Relaxed structures: Ge4Si

In Ge4Si, every Si atom was replaced by C or Sn. Each began in the structure of Ge4Si, and the atoms and the lattice relaxed within its symmetry.

Ge4Si (I-4m2), relaxed in MS2 (VASP):
{"group": "I-4m2", "cell": {"a": 3.983, "c": 28.16}, "sites": [["Ge", "2b", 0, 0, 0.5], ["Ge", "2c", 0, 0.5, 0.25], ["Ge", "4e", 0, 0, 0.1016], ["Ge", "4f", 0, 0.5, 0.0508], ["Ge", "4f", 0, 0.5, 0.6526], ["Si", "4e", 0, 0, 0.2988]]}

Ge4Si (I-4m2), relaxed in LDA (CP2K):
{"group": "I-4m2", "cell": {"a": 3.923, "c": 27.709}, "sites": [["Ge", "2b", 0, 0, 0.5], ["Ge", "2c", 0, 0.5, 0.25], ["Ge", "4e", 0, 0, 0.1013], ["Ge", "4f", 0, 0.5, 0.0507], ["Ge", "4f", 0, 0.5, 0.6522], ["Si", "4e", 0, 0, 0.2991]]}

Ge4C (I-4m2), relaxed in r2SCAN (our DFT code):
{"group": "I-4m2", "cell": {"a": 3.702, "c": 26.185}, "sites": [["C", "4e", 0, 0, 0.2882], ["Ge", "2b", 0, 0, 0.5], ["Ge", "2c", 0, 0.5, 0.25], ["Ge", "4e", 0, 0, 0.1138], ["Ge", "4f", 0, 0.5, 0.0571], ["Ge", "4f", 0, 0.5, 0.6712]]}

Ge4C (I-4m2), relaxed in PBEsol (our DFT code):
{"group": "I-4m2", "cell": {"a": 3.697, "c": 26.165}, "sites": [["C", "4e", 0, 0, 0.2876], ["Ge", "2b", 0, 0, 0.5], ["Ge", "2c", 0, 0.5, 0.25], ["Ge", "4e", 0, 0, 0.1145], ["Ge", "4f", 0, 0.5, 0.0576], ["Ge", "4f", 0, 0.5, 0.6725]]}

Ge4Sn (I-4m2), relaxed in r2SCAN (our DFT code):
{"group": "I-4m2", "cell": {"a": 4.142, "c": 29.348}, "sites": [["Ge", "2a", 0, 0, 0], ["Ge", "2d", 0, 0.5, 0.75], ["Ge", "4e", 0, 0, 0.4054], ["Ge", "4f", 0, 0.5, 0.1416], ["Ge", "4f", 0, 0.5, 0.5473], ["Sn", "4e", 0, 0, 0.196]]}

Ge4Sn (I-4m2), relaxed in PBEsol (our DFT code):
{"group": "I-4m2", "cell": {"a": 4.139, "c": 29.329}, "sites": [["Ge", "2b", 0, 0, 0.5], ["Ge", "2c", 0, 0.5, 0.25], ["Ge", "4e", 0, 0, 0.0945], ["Ge", "4f", 0, 0.5, 0.0472], ["Ge", "4f", 0, 0.5, 0.6415], ["Sn", "4e", 0, 0, 0.304]]}

Ge4Sn (I-4m2), relaxed in MS2 (VASP):
{"group": "I-4m2", "cell": {"a": 4.143, "c": 29.36}, "sites": [["Ge", "2a", 0, 0, 0], ["Ge", "2d", 0, 0.5, 0.75], ["Ge", "4e", 0, 0, 0.4053], ["Ge", "4f", 0, 0.5, 0.1418], ["Ge", "4f", 0, 0.5, 0.5473], ["Sn", "4e", 0, 0, 0.1961]]}

Ge4Sn (I-4m2), relaxed in LDA (CP2K):
{"group": "I-4m2", "cell": {"a": 4.077, "c": 28.84}, "sites": [["Ge", "2b", 0, 0, 0.5], ["Ge", "2c", 0, 0.5, 0.25], ["Ge", "4e", 0, 0, 0.0948], ["Ge", "4f", 0, 0.5, 0.0474], ["Ge", "4f", 0, 0.5, 0.642], ["Sn", "4e", 0, 0, 0.3038]]}
